Relaxed structures: Sc2ZrN2

In Sc2ZrN2, one Sc atom in 14 was replaced by In or Hf. All runs used one cell of 35 atoms, in which the atoms and the lattice relaxed.

Sc2ZrN2 (R-3m), relaxed in r2SCAN+SOC:
{"group": "R-3m", "cell": {"a": 3.235, "c": 23.918}, "sites": [["N", "6c", 0, 0, 0.3897], ["Sc", "6c", 0, 0, 0.228], ["Zr", "3a", 0, 0, 0]]}

Sc2ZrN2 (R-3m), relaxed in HSE06:
{"group": "R-3m", "cell": {"a": 3.224, "c": 23.864}, "sites": [["N", "6c", 0, 0, 0.3898], ["Sc", "6c", 0, 0, 0.2283], ["Zr", "3a", 0, 0, 0]]}

In substituting for Sc in Sc2ZrN2 (R-3m), 1 in 14, relaxed in r2SCAN:
{"group": "R3", "cell": {"a": 8.554, "c": 24.056}, "sites": [["In", "3a", 0, 0, 0.2007], ["N", "3a", 0, 0, 0.3893], ["N", "3a", 0, 0, 0.6107], ["N", "9b", 0.0476, 0.8085, 0.0568], ["N", "9b", 0.0487, 0.8037, 0.2804], ["N", "9b", 0.1401, 0.4286, 0.6105], ["N", "9b", 0.1436, 0.427, 0.3901], ["Sc", "3a", 0, 0, 0.7731], ["Sc", "9b", 0.0475, 0.8093, 0.4387], ["Sc", "9b", 0.0481, 0.8062, 0.8963], ["Sc", "9b", 0.1402, 0.4251, 0.7715], ["Sc", "9b", 0.1427, 0.4248, 0.2293], ["Zr", "3a", 0, 0, 0.0013], ["Zr", "9b", 0.0511, 0.8142, 0.668], ["Zr", "9b", 0.1455, 0.4314, 0]]}

In substituting for Sc in Sc2ZrN2 (R-3m), 1 in 14, relaxed in PBEsol:
{"group": "R3", "cell": {"a": 8.487, "c": 23.856}, "sites": [["In", "3a", 0, 0, 0.7984], ["N", "3a", 0, 0, 0.3896], ["N", "3a", 0, 0, 0.6103], ["N", "9b", 0.0451, 0.2381, 0.0564], ["N", "9b", 0.05, 0.2395, 0.2762], ["N", "9b", 0.1377, 0.7153, 0.3869], ["N", "9b", 0.1418, 0.7142, 0.6096], ["Sc", "3a", 0, 0, 0.2273], ["Sc", "9b", 0.0483, 0.2409, 0.8954], ["Sc", "9b", 0.0512, 0.2418, 0.437], ["Sc", "9b", 0.1399, 0.7149, 0.7701], ["Sc", "9b", 0.1428, 0.7141, 0.2283], ["Zr", "3a", 0, 0, 0.9988], ["Zr", "9b", 0.0473, 0.2353, 0.6666], ["Zr", "9b", 0.1473, 0.7179, 0.9988]]}

In substituting for Sc in Sc2ZrN2 (R-3m), 1 in 14, relaxed in r2SCAN+SOC:
{"group": "R3", "cell": {"a": 8.553, "c": 24.056}, "sites": [["In", "3a", 0, 0, 0.7995], ["N", "3a", 0, 0, 0.3893], ["N", "3a", 0, 0, 0.6107], ["N", "9b", 0.0449, 0.2381, 0.0562], ["N", "9b", 0.05, 0.2397, 0.2765], ["N", "9b", 0.137, 0.7155, 0.3862], ["N", "9b", 0.1418, 0.7143, 0.6098], ["Sc", "3a", 0, 0, 0.2269], ["Sc", "9b", 0.0484, 0.2416, 0.8952], ["Sc", "9b", 0.0511, 0.2419, 0.4374], ["Sc", "9b", 0.1395, 0.7148, 0.7704], ["Sc", "9b", 0.1426, 0.7141, 0.2279], ["Zr", "3a", 0, 0, 0.9986], ["Zr", "9b", 0.0474, 0.2352, 0.6666], ["Zr", "9b", 0.1476, 0.7177, 0.9987]]}

In substituting for Sc in Sc2ZrN2 (R-3m), 1 in 14, relaxed in HSE06:
{"group": "R3", "cell": {"a": 8.525, "c": 23.995}, "sites": [["In", "3a", 0, 0, 0.7992], ["N", "3a", 0, 0, 0.3894], ["N", "3a", 0, 0, 0.6106], ["N", "9b", 0.0448, 0.238, 0.0563], ["N", "9b", 0.0498, 0.2398, 0.2765], ["N", "9b", 0.1372, 0.7155, 0.3863], ["N", "9b", 0.1417, 0.7143, 0.6098], ["Sc", "3a", 0, 0, 0.2272], ["Sc", "9b", 0.0487, 0.2415, 0.8955], ["Sc", "9b", 0.051, 0.2418, 0.4372], ["Sc", "9b", 0.1391, 0.7147, 0.7701], ["Sc", "9b", 0.1425, 0.7142, 0.2282], ["Zr", "3a", 0, 0, 0.9985], ["Zr", "9b", 0.0474, 0.2352, 0.6666], ["Zr", "9b", 0.148, 0.7178, 0.9986]]}

Hf substituting for Sc in Sc2ZrN2 (R-3m), 1 in 14, relaxed in r2SCAN:
{"group": "R3", "cell": {"a": 8.566, "c": 23.837}, "sites": [["Hf", "3a", 0, 0, 0.7723], ["N", "3a", 0, 0, 0.3897], ["N", "3a", 0, 0, 0.6101], ["N", "9b", 0.0464, 0.2373, 0.2769], ["N", "9b", 0.0489, 0.2377, 0.056], ["N", "9b", 0.1433, 0.7144, 0.6099], ["N", "9b", 0.1442, 0.7143, 0.3904], ["Sc", "3a", 0, 0, 0.2281], ["Sc", "9b", 0.0457, 0.2379, 0.4391], ["Sc", "9b", 0.0474, 0.2371, 0.8936], ["Sc", "9b", 0.1432, 0.7146, 0.228], ["Sc", "9b", 0.1442, 0.7157, 0.7724], ["Zr", "3a", 0, 0, 0.9999], ["Zr", "9b", 0.0477, 0.239, 0.6666], ["Zr", "9b", 0.1414, 0.713, 0.0003]]}

Hf substituting for Sc in Sc2ZrN2 (R-3m), 1 in 14, relaxed in PBEsol:
{"group": "R3", "cell": {"a": 8.503, "c": 23.629}, "sites": [["Hf", "3a", 0, 0, 0.7721], ["N", "3a", 0, 0, 0.39], ["N", "3a", 0, 0, 0.6098], ["N", "9b", 0.0465, 0.2375, 0.2765], ["N", "9b", 0.0487, 0.2378, 0.0565], ["N", "9b", 0.1432, 0.7145, 0.6096], ["N", "9b", 0.1439, 0.7143, 0.3907], ["Sc", "3a", 0, 0, 0.2283], ["Sc", "9b", 0.0458, 0.2376, 0.4388], ["Sc", "9b", 0.0475, 0.2372, 0.894], ["Sc", "9b", 0.1432, 0.7146, 0.2282], ["Sc", "9b", 0.1442, 0.7153, 0.7721], ["Zr", "3a", 0, 0, 0.9999], ["Zr", "9b", 0.0478, 0.2391, 0.6666], ["Zr", "9b", 0.1416, 0.7132, 0.0002]]}

Hf substituting for Sc in Sc2ZrN2 (R-3m), 1 in 14, relaxed in r2SCAN+SOC:
{"group": "R3", "cell": {"a": 8.565, "c": 23.829}, "sites": [["Hf", "3a", 0, 0, 0.7723], ["N", "3a", 0, 0, 0.3897], ["N", "3a", 0, 0, 0.6101], ["N", "9b", 0.0464, 0.2374, 0.2769], ["N", "9b", 0.0489, 0.2377, 0.0561], ["N", "9b", 0.1433, 0.7144, 0.6099], ["N", "9b", 0.1443, 0.7142, 0.3904], ["Sc", "3a", 0, 0, 0.228], ["Sc", "9b", 0.0458, 0.2378, 0.4392], ["Sc", "9b", 0.0474, 0.2372, 0.8936], ["Sc", "9b", 0.1432, 0.7146, 0.2279], ["Sc", "9b", 0.1442, 0.7157, 0.7725], ["Zr", "3a", 0, 0, 0.9999], ["Zr", "9b", 0.0478, 0.2391, 0.6666], ["Zr", "9b", 0.1415, 0.7131, 0.0003]]}

Hf substituting for Sc in Sc2ZrN2 (R-3m), 1 in 14, relaxed in HSE06:
{"group": "R3", "cell": {"a": 8.538, "c": 23.778}, "sites": [["Hf", "3a", 0, 0, 0.2277], ["N", "3a", 0, 0, 0.3899], ["N", "3a", 0, 0, 0.6103], ["N", "9b", 0.0477, 0.81, 0.0568], ["N", "9b", 0.048, 0.8102, 0.2764], ["N", "9b", 0.1424, 0.4294, 0.3899], ["N", "9b", 0.1447, 0.429, 0.6106], ["Sc", "3a", 0, 0, 0.7717], ["Sc", "9b", 0.0479, 0.8099, 0.4384], ["Sc", "9b", 0.0491, 0.8108, 0.8946], ["Sc", "9b", 0.141, 0.4288, 0.2278], ["Sc", "9b", 0.1434, 0.4294, 0.7728], ["Zr", "3a", 0, 0, 0.0001], ["Zr", "9b", 0.0462, 0.808, 0.6663], ["Zr", "9b", 0.1422, 0.4278, 0.9999]]}
